Relaxed structures: SiSe2

In SiSe2, one Si atom in 12 was replaced by Li or Mn. All runs used one cell of 36 atoms, in which the atoms and the lattice relaxed.

SiSe2 (Ibam), relaxed in BEEF-vdW (VASP) (doubtful: it relaxed to a cell whose proportions differ from the given one's by over 8%):
{"group": "Ibam", "cell": {"a": 6.141, "b": 10.897, "c": 5.927}, "sites": [["Se", "8j", 0.205, 0.1138, 0], ["Si", "4a", 0, 0, 0.25]]}

SiSe2 (started in Ibam), relaxed in HSE06+D3(BJ) (our DFT code):
{"group": "C2/m", "cell": {"a": 11.089, "b": 5.793, "c": 5.725, "beta": 121.05}, "sites": [["Se", "4i", 0.1252, 0.5, 0.349], ["Se", "4i", 0.1253, 0, 0.9015], ["Si", "4g", 0, 0.25, 0]]}

Li substituting for Si in SiSe2 (Ibam), 1 in 12, spin-polarized, relaxed in r2SCAN+D3(BJ) (our DFT code):
36
Lattice="2.7283 5.0728 -8.7827 2.7283 5.0728 8.7827 5.6181 -10.242 0" pbc="T T T"
Si 2.728 5.073 -7.383
Si 5.537 -0.048 -7.244
Se 6.763 -1.303 -5.786
Se 4.312 1.206 -5.786
Li 2.728 5.073 -4.414
Si 5.537 -0.048 -4.327
Se 9.869 -1.37 -3.017
Se 1.206 1.274 -3.017
Se 4.259 -1.24 -2.864
Se 6.816 1.144 -2.864
Se 6.915 -3.941 -2.737
Se 4.16 3.844 -2.737
Si 2.728 5.073 -1.537
Si 5.537 -0.048 -1.393
Se 1.26 -1.22 -0.113
Se 9.815 1.124 -0.113
Se 7.159 -6.471 -0.046
Se 3.915 6.375 -0.046
Se 4.063 -3.897 0.073
Se 6.774 -1.288 0.067
Se 4.3 1.191 0.067
Se 7.012 3.801 0.073
Si 2.728 5.073 1.389
Si 5.537 -0.048 1.516
Se 9.783 -1.407 2.644
Se 1.292 1.31 2.644
Se 7.067 -3.971 2.858
Se 4.008 3.875 2.858
Se 4.267 -1.253 2.994
Se 6.808 1.157 2.994
Si 2.728 5.073 4.309
Si 5.537 -0.048 4.449
Se 6.855 -1.2 5.924
Se 4.22 1.104 5.924
Si 2.728 5.073 7.235
Si 5.537 -0.048 7.406

Li substituting for Si in SiSe2 (Ibam), 1 in 12, spin-polarized, relaxed in rVV10 (our DFT code):
36
Lattice="2.8046 4.9657 -8.9303 2.8046 4.9657 8.9303 5.5749 -9.9181 0" pbc="T T T"
Si 2.805 4.966 -7.475
Si 5.592 0.007 -7.383
Se 6.861 -1.254 -5.895
Se 4.323 1.267 -5.895
Li 2.805 4.966 -4.524
Si 5.592 0.007 -4.413
Se 9.915 -1.247 -3.041
Se 1.269 1.261 -3.041
Se 4.29 -1.208 -2.926
Se 6.894 1.221 -2.926
Se 7.016 -3.653 -2.831
Se 4.168 3.666 -2.831
Si 2.805 4.966 -1.575
Si 5.592 0.007 -1.423
Se 1.295 -1.231 -0.092
Se 9.889 1.245 -0.092
Se 7.116 -6.216 -0.028
Se 4.068 6.229 -0.028
Se 4.093 -3.744 0.062
Se 6.855 -1.253 0.057
Se 4.329 1.266 0.057
Se 7.092 3.757 0.062
Si 2.805 4.966 1.428
Si 5.592 0.007 1.535
Se 9.86 -1.331 2.707
Se 1.324 1.344 2.707
Se 7.084 -3.728 2.935
Se 4.101 3.742 2.935
Se 4.256 -1.173 3.037
Se 6.928 1.187 3.037
Si 2.805 4.966 4.413
Si 5.592 0.007 4.523
Se 6.9 -1.203 6.015
Se 4.284 1.217 6.015
Si 2.805 4.966 7.386
Si 5.592 0.007 7.51

Li substituting for Si in SiSe2 (Ibam), 1 in 12, spin-polarized, relaxed in BEEF-vdW (VASP):
36
Lattice="2.9678 5.4936 -8.9463 2.9678 5.4936 8.9463 6.0617 -11.0651 0" pbc="T T T"
Si 2.968 5.494 -7.529
Si 5.999 -0.039 -7.421
Se 7.225 -1.306 -5.932
Se 4.772 1.228 -5.932
Si 5.999 -0.039 -4.442
Li 2.968 5.494 -4.417
Se 4.72 -1.249 -2.953
Se 7.277 1.172 -2.953
Se 7.643 -4.291 -2.727
Se 4.354 4.213 -2.727
Si 5.999 -0.039 -1.458
Si 2.968 5.494 -1.505
Se 1.268 -1.235 -0.106
Se 10.729 1.157 -0.106
Se 7.806 -6.86 0.018
Se 4.291 -4.3 0.034
Se 7.23 -1.3 0.032
Se 4.767 1.223 0.032
Se 7.706 4.222 0.034
Se 4.191 6.782 0.018
Si 5.999 -0.039 1.514
Si 2.968 5.494 1.47
Se 10.707 -1.378 2.708
Se 1.291 1.301 2.708
Se 7.753 -4.345 2.955
Se 4.726 -1.259 3.013
Se 7.271 1.181 3.013
Se 4.244 4.268 2.955
Si 2.968 5.494 4.426
Si 5.999 -0.039 4.501
Se 7.804 -6.85 5.901
Se 4.193 6.772 5.901
Se 7.27 -1.257 5.996
Se 4.727 1.179 5.996
Si 2.968 5.494 7.379
Si 5.999 -0.039 7.495

Mn substituting for Si in SiSe2 (Ibam), 1 in 12, spin-polarized, relaxed in r2SCAN+D3(BJ) (our DFT code):
36
Lattice="2.9214 4.8828 -8.8028 2.9214 4.8828 8.8028 5.8435 -9.7659 0" pbc="T T T"
Si 2.921 4.883 -7.402
Si 5.843 0 -7.333
Se 7.13 -1.186 -5.867
Se 4.556 1.186 -5.867
Si 5.843 0 -4.404
Mn 2.921 4.883 -4.404
Se 10.394 -1.192 -2.95
Se 1.292 1.192 -2.95
Se 4.61 -1.238 -2.933
Se 7.076 1.238 -2.933
Se 7.497 -3.682 -2.839
Se 4.189 3.682 -2.839
Si 5.843 0 -1.46
Si 2.921 4.883 -1.405
Se 1.263 -1.227 -0.053
Se 10.424 1.227 -0.053
Se 7.483 -6.091 0.046
Se 4.189 -3.678 0.003
Se 7.13 -1.185 0.003
Se 4.556 1.185 0.003
Se 7.497 3.678 0.003
Se 4.204 6.091 0.046
Si 5.843 0 1.468
Si 2.921 4.883 1.487
Se 10.405 -1.187 2.834
Se 1.281 1.187 2.834
Se 7.524 -3.642 2.948
Se 4.571 -1.2 2.936
Se 7.115 1.2 2.936
Se 4.162 3.642 2.948
Si 5.843 0 4.404
Si 2.921 4.883 4.404
Se 7.129 -1.186 5.871
Se 4.557 1.185 5.871
Si 5.843 0 7.339
Si 2.921 4.883 7.306

Mn substituting for Si in SiSe2 (Ibam), 1 in 12, spin-polarized, relaxed in rVV10 (our DFT code):
36
Lattice="2.9086 4.8501 -8.9301 2.9086 4.8501 8.9301 5.817 -9.6999 0" pbc="T T T"
Si 2.909 4.85 -7.483
Si 5.817 0 -7.442
Se 7.135 -1.202 -5.956
Se 4.499 1.202 -5.956
Si 5.817 0 -4.471
Mn 2.909 4.85 -4.465
Se 4.557 -1.257 -2.979
Se 10.314 -1.205 -2.983
Se 1.32 1.205 -2.983
Se 7.077 1.257 -2.979
Se 7.433 -3.636 -2.911
Se 4.201 3.636 -2.911
Si 5.817 0 -1.483
Si 2.909 4.85 -1.447
Se 7.416 -6.075 0.033
Se 4.205 -3.628 0
Se 1.292 -1.242 -0.034
Se 7.132 -1.204 0.001
Se 4.503 1.204 0.001
Se 10.342 1.242 -0.034
Se 7.429 3.628 0
Se 4.218 6.075 0.033
Si 5.817 0 1.486
Si 2.909 4.85 1.498
Se 10.33 -1.201 2.91
Se 1.304 1.201 2.91
Se 7.462 -3.591 2.988
Se 4.511 -1.212 2.977
Se 7.123 1.212 2.977
Se 4.173 3.592 2.988
Si 5.817 0 4.466
Si 2.909 4.85 4.471
Se 7.135 -1.199 5.954
Se 4.499 1.199 5.954
Si 5.817 0 7.444
Si 2.909 4.85 7.427

Mn substituting for Si in SiSe2 (Ibam), 1 in 12, spin-polarized, relaxed in BEEF-vdW (VASP) (doubtful: it relaxed to a cell whose proportions differ from the given one's by over 8%):
36
Lattice="3.0491 5.4494 -8.9405 3.0491 5.4494 8.9405 6.099 -10.8992 0" pbc="T T T"
Si 3.049 5.449 -7.532
Si 6.099 0 -7.439
Se 7.886 -6.661 -6.065
Se 4.311 6.661 -6.065
Se 7.369 -1.223 -5.949
Se 4.828 1.222 -5.949
Si 6.099 0 -4.46
Mn 3.049 5.449 -4.482
Se 4.874 -1.267 -2.969
Se 7.324 1.266 -2.969
Se 7.915 -4.208 -2.899
Se 4.282 4.208 -2.899
Si 6.099 0 -1.476
Si 3.049 5.449 -1.432
Se 1.246 -1.266 -0.064
Se 10.951 1.265 -0.064
Se 7.872 -6.685 0.04
Se 4.288 -4.195 0.012
Se 7.369 -1.223 0.012
Se 4.828 1.223 0.012
Se 7.909 4.195 0.012
Se 4.326 6.685 0.04
Si 6.099 0 1.501
Si 3.049 5.449 1.506
Se 7.918 -4.178 2.984
Se 4.853 -1.248 2.992
Se 7.344 1.247 2.992
Se 4.28 4.178 2.984
Si 6.099 0 4.482
Si 3.049 5.449 4.46
Se 7.873 -6.678 5.933
Se 4.324 6.678 5.933
Se 7.372 -1.219 5.972
Se 4.826 1.219 5.972
Si 3.049 5.449 7.409
Si 6.099 0 7.463

Mn substituting for Si in SiSe2 (Ibam), 1 in 12, spin-polarized, relaxed in HSE06+D3(BJ) (our DFT code):
36
Lattice="2.8305 4.7465 -8.7572 2.8305 4.7465 8.7572 5.655 -9.4893 0" pbc="T T T"
Si 2.83 4.747 -7.395
Si 5.658 0.002 -7.289
Se 6.957 -1.165 -5.831
Se 4.359 1.169 -5.831
Si 5.658 0.002 -4.377
Mn 2.83 4.747 -4.385
Se 4.435 -1.238 -2.913
Se 10.009 -1.171 -2.949
Se 1.307 1.175 -2.949
Se 6.881 1.242 -2.913
Se 7.203 -3.55 -2.791
Se 4.113 3.554 -2.791
Si 5.658 0.002 -1.445
Si 2.83 4.747 -1.378
Se 1.261 -1.224 -0.08
Se 10.055 1.228 -0.08
Se 4.097 -3.55 0.009
Se 6.954 -1.166 0.009
Se 4.362 1.169 0.009
Se 7.219 3.554 0.009
Se 7.195 -5.938 0.062
Se 4.121 5.942 0.062
Si 5.658 0.002 1.466
Si 2.83 4.747 1.486
Se 10.014 -1.166 2.777
Se 1.302 1.169 2.777
Se 7.256 -3.494 2.935
Se 4.386 -1.19 2.927
Se 6.93 1.193 2.927
Se 4.06 3.498 2.935
Si 5.658 0.002 4.387
Si 2.83 4.747 4.377
Se 6.948 -1.171 5.846
Se 4.368 1.174 5.846
Si 2.83 4.747 7.247
Si 5.658 0.002 7.306
